Relaxed structures: TiO

In TiO, one Ti atom in 18 (3-fold site) was replaced by Li or Cr. All runs used one cell of 36 atoms, in which the atoms and the lattice relaxed.

TiO (P-62m), relaxed in r2SCAN+rVV10:
{"group": "P-62m", "cell": {"a": 4.966, "c": 2.861}, "sites": [["O", "3g", 0, 0.3948, 0.5], ["Ti", "1b", 0, 0, 0.5], ["Ti", "2c", "1/3", "2/3", 0]]}

Li substituting for Ti (3-fold site) in TiO (P-62m), 1 in 18, relaxed in r2SCAN:
{"group": "R3m", "cell": {"a": 8.625, "c": 17.124}, "sites": [["Li", "3a", 0, 0, 0.9999], ["O", "9b", 0.2015, 0.403, 0.0002], ["O", "9b", 0.2021, 0.4042, 0.3332], ["O", "9b", 0.2023, 0.4045, 0.1671], ["O", "9b", 0.2034, 0.4068, 0.8328], ["O", "9b", 0.2036, 0.4072, 0.5], ["O", "9b", 0.2038, 0.4076, 0.6666], ["Ti", "3a", 0, 0, 0.1723], ["Ti", "3a", 0, 0, 0.3335], ["Ti", "3a", 0, 0, 0.4998], ["Ti", "3a", 0, 0, 0.6667], ["Ti", "3a", 0, 0, 0.8284], ["Ti", "18c", 0.0003, 0.3351, 0.2506], ["Ti", "18c", 0.0006, 0.3345, 0.4161]]}

Li substituting for Ti (3-fold site) in TiO (P-62m), 1 in 18, relaxed in PBEsol:
{"group": "R3m", "cell": {"a": 8.581, "c": 16.977}, "sites": [["Li", "3a", 0, 0, 0], ["O", "9b", 0.2012, 0.4025, 0.0001], ["O", "9b", 0.2019, 0.4039, 0.3333], ["O", "9b", 0.2021, 0.4043, 0.167], ["O", "9b", 0.2031, 0.4062, 0.8329], ["O", "9b", 0.2033, 0.4065, 0.5], ["O", "9b", 0.2035, 0.4069, 0.6666], ["Ti", "3a", 0, 0, 0.1718], ["Ti", "3a", 0, 0, 0.3335], ["Ti", "3a", 0, 0, 0.4997], ["Ti", "3a", 0, 0, 0.6667], ["Ti", "3a", 0, 0, 0.8288], ["Ti", "18c", 0.0005, 0.3351, 0.2504], ["Ti", "18c", 0.0006, 0.3346, 0.4162]]}

Li substituting for Ti (3-fold site) in TiO (P-62m), 1 in 18, relaxed in r2SCAN+rVV10:
{"group": "R3m", "cell": {"a": 8.604, "c": 17.089}, "sites": [["Li", "3a", 0, 0, 0.9999], ["O", "9b", 0.2014, 0.4028, 0.0002], ["O", "9b", 0.202, 0.4039, 0.3332], ["O", "9b", 0.2021, 0.4042, 0.1671], ["O", "9b", 0.2033, 0.4065, 0.8328], ["O", "9b", 0.2034, 0.4068, 0.5], ["O", "9b", 0.2039, 0.4077, 0.6666], ["Ti", "3a", 0, 0, 0.1721], ["Ti", "3a", 0, 0, 0.3335], ["Ti", "3a", 0, 0, 0.4998], ["Ti", "3a", 0, 0, 0.6667], ["Ti", "3a", 0, 0, 0.8286], ["Ti", "18c", 0.0002, 0.335, 0.2505], ["Ti", "18c", 0.0005, 0.3345, 0.4161]]}

Li substituting for Ti (3-fold site) in TiO (P-62m), 1 in 18, relaxed in HSE06:
{"group": "R3m", "cell": {"a": 8.579, "c": 17.04}, "sites": [["Li", "3a", 0, 0, 0.9998], ["O", "9b", 0.2016, 0.4032, 0.0002], ["O", "9b", 0.2022, 0.4045, 0.3332], ["O", "9b", 0.2024, 0.4048, 0.1672], ["O", "9b", 0.2037, 0.4073, 0.8329], ["O", "9b", 0.2037, 0.4074, 0.6666], ["O", "9b", 0.2038, 0.4077, 0.4998], ["Ti", "3a", 0, 0, 0.1724], ["Ti", "3a", 0, 0, 0.3336], ["Ti", "3a", 0, 0, 0.4999], ["Ti", "3a", 0, 0, 0.6667], ["Ti", "3a", 0, 0, 0.8283], ["Ti", "18c", 0.0002, 0.335, 0.2506], ["Ti", "18c", 0.0005, 0.3328, 0.7493]]}

Cr substituting for Ti (3-fold site) in TiO (P-62m), 1 in 18, spin-polarized, relaxed in r2SCAN:
{"group": "R3m", "cell": {"a": 8.631, "c": 17.159}, "sites": [["Cr", "3a", 0, 0, 0.9879], ["O", "9b", 0.2017, 0.4034, 0.6665], ["O", "9b", 0.2019, 0.4038, 0.0007], ["O", "9b", 0.202, 0.4039, 0.3331], ["O", "9b", 0.2021, 0.4041, 0.8334], ["O", "9b", 0.2021, 0.4041, 0.5002], ["O", "9b", 0.2021, 0.4042, 0.168], ["Ti", "3a", 0, 0, 0.1678], ["Ti", "3a", 0, 0, 0.3335], ["Ti", "3a", 0, 0, 0.5005], ["Ti", "3a", 0, 0, 0.6667], ["Ti", "3a", 0, 0, 0.8317], ["Ti", "18c", 0.0003, 0.3334, 0.0838], ["Ti", "18c", 0.0004, 0.3341, 0.2506]]}

Cr substituting for Ti (3-fold site) in TiO (P-62m), 1 in 18, spin-polarized, relaxed in PBEsol:
{"group": "R3m", "cell": {"a": 8.585, "c": 16.978}, "sites": [["Cr", "3a", 0, 0, 0.988], ["O", "9b", 0.2018, 0.4036, 0.1679], ["O", "9b", 0.2018, 0.4036, 0.0006], ["O", "9b", 0.2019, 0.4037, 0.3332], ["O", "9b", 0.2019, 0.4037, 0.5], ["O", "9b", 0.202, 0.4039, 0.8332], ["O", "9b", 0.203, 0.4059, 0.6666], ["Ti", "3a", 0, 0, 0.1678], ["Ti", "3a", 0, 0, 0.3334], ["Ti", "3a", 0, 0, 0.5005], ["Ti", "3a", 0, 0, 0.6668], ["Ti", "3a", 0, 0, 0.8332], ["Ti", "18c", 0.0001, 0.3331, 0.0837], ["Ti", "18c", 0.0006, 0.3336, 0.5839]]}

Cr substituting for Ti (3-fold site) in TiO (P-62m), 1 in 18, spin-polarized, relaxed in r2SCAN+rVV10:
{"group": "R3m", "cell": {"a": 8.609, "c": 17.125}, "sites": [["Cr", "3a", 0, 0, 0.988], ["O", "9b", 0.2017, 0.4034, 0.6665], ["O", "9b", 0.2017, 0.4035, 0.0007], ["O", "9b", 0.2018, 0.4036, 0.3331], ["O", "9b", 0.2019, 0.4038, 0.8334], ["O", "9b", 0.2019, 0.4038, 0.5002], ["O", "9b", 0.2019, 0.4039, 0.168], ["Ti", "3a", 0, 0, 0.1677], ["Ti", "3a", 0, 0, 0.3335], ["Ti", "3a", 0, 0, 0.5005], ["Ti", "3a", 0, 0, 0.6667], ["Ti", "3a", 0, 0, 0.8318], ["Ti", "18c", 0.0003, 0.334, 0.2506], ["Ti", "18c", 0.0003, 0.3334, 0.0838]]}

Cr substituting for Ti (3-fold site) in TiO (P-62m), 1 in 18, spin-polarized, relaxed in HSE06:
{"group": "R3m", "cell": {"a": 8.584, "c": 17.114}, "sites": [["Cr", "3a", 0, 0, 0.9881], ["O", "9b", 0.2001, 0.4003, 0.6664], ["O", "9b", 0.2018, 0.4036, 0.0007], ["O", "9b", 0.202, 0.4039, 0.8337], ["O", "9b", 0.202, 0.404, 0.3328], ["O", "9b", 0.2022, 0.4044, 0.5003], ["O", "9b", 0.2023, 0.4046, 0.1681], ["Ti", "3a", 0, 0, 0.1676], ["Ti", "3a", 0, 0, 0.3336], ["Ti", "3a", 0, 0, 0.5004], ["Ti", "3a", 0, 0, 0.6666], ["Ti", "3a", 0, 0, 0.83], ["Ti", "18c", 0.0002, 0.332, 0.584], ["Ti", "18c", 0.0007, 0.3335, 0.0839]]}

Cr substituting for Ti (3-fold site) in TiO (P-62m), 1 in 18, spin-polarized, relaxed in HISS:
{"group": "R3m", "cell": {"a": 8.585, "c": 17.077}, "sites": [["Cr", "3a", 0, 0, 0.9914], ["O", "9b", 0.198, 0.396, 0.6663], ["O", "9b", 0.2017, 0.4035, 0.8341], ["O", "9b", 0.2018, 0.4037, 0.0005], ["O", "9b", 0.2022, 0.4045, 0.3328], ["O", "9b", 0.2026, 0.4052, 0.1679], ["O", "9b", 0.2027, 0.4053, 0.5004], ["Ti", "3a", 0, 0, 0.1674], ["Ti", "3a", 0, 0, 0.3335], ["Ti", "3a", 0, 0, 0.5002], ["Ti", "3a", 0, 0, 0.6664], ["Ti", "3a", 0, 0, 0.8275], ["Ti", "18c", 0.0011, 0.3337, 0.0838], ["Ti", "18c", 0.0031, 0.3357, 0.2508]]}
